Relaxed structures: Ru2GeSi

Films of Ru2GeSi with (001) faces were cut to different thicknesses. Each has the bulk's composition, and bare surfaces. The in-plane lattice was held at the bulk's, and all atoms relaxed.

The (001) surface of Ru2GeSi (P21), 4.8 Å film, relaxed in PBEsol (GPAW):
8
Lattice="4.7572 0 0 0 4.7643 0 0 0 16.9137" pbc="T T F"
Ge 1.544 1.936 6.618
Ru 0.797 4.327 6.981
Si 3.883 2.81 7.735
Ru 3.216 0.455 7.852
Ru 1.699 2.837 9.062
Si 1.033 0.428 9.179
Ru 4.118 1.945 9.933
Ge 3.371 4.318 10.295

The (001) surface of Ru2GeSi (P21), 9.5 Å film, relaxed in PBEsol (GPAW):
16
Lattice="4.7572 0 0 0 4.7643 0 0 0 21.6837" pbc="T T F"
Ge 1.535 1.887 6.54
Ru 0.773 4.249 6.846
Ru 3.145 0.552 7.922
Si 4.009 2.817 7.957
Si 0.902 0.44 8.959
Ru 1.833 2.904 9.051
Ru 4.232 1.862 10.25
Ge 3.289 4.346 10.348
Ge 1.706 1.964 11.336
Ru 0.762 4.245 11.434
Ru 3.162 0.522 12.633
Si 4.093 2.822 12.724
Si 0.986 0.435 13.726
Ru 1.849 2.934 13.762
Ru 4.221 1.867 14.838
Ge 3.459 4.269 15.143

The (001) surface of Ru2GeSi (P21), 14.3 Å film, relaxed in PBEsol (GPAW):
24
Lattice="4.7572 0 0 0 4.7643 0 0 0 26.4536" pbc="T T F"
Ge 1.555 1.88 6.527
Ru 0.783 4.236 6.822
Ru 3.14 0.554 7.926
Si 4.018 2.817 7.958
Si 0.888 0.429 8.935
Ru 1.843 2.912 9.052
Ru 4.246 1.845 10.252
Ge 3.283 4.346 10.374
Ge 1.724 1.964 11.302
Ru 0.75 4.222 11.438
Ru 3.164 0.576 12.673
Si 4.138 2.804 12.809
Si 0.935 0.422 13.644
Ru 1.91 2.958 13.781
Ru 4.323 1.84 15.016
Ge 3.349 4.346 15.152
Ge 1.79 1.964 16.08
Ru 0.828 4.227 16.202
Ru 3.23 0.53 17.402
Si 4.186 2.811 17.519
Si 1.055 0.435 18.496
Ru 1.934 2.937 18.527
Ru 4.29 1.854 19.632
Ge 3.518 4.262 19.927
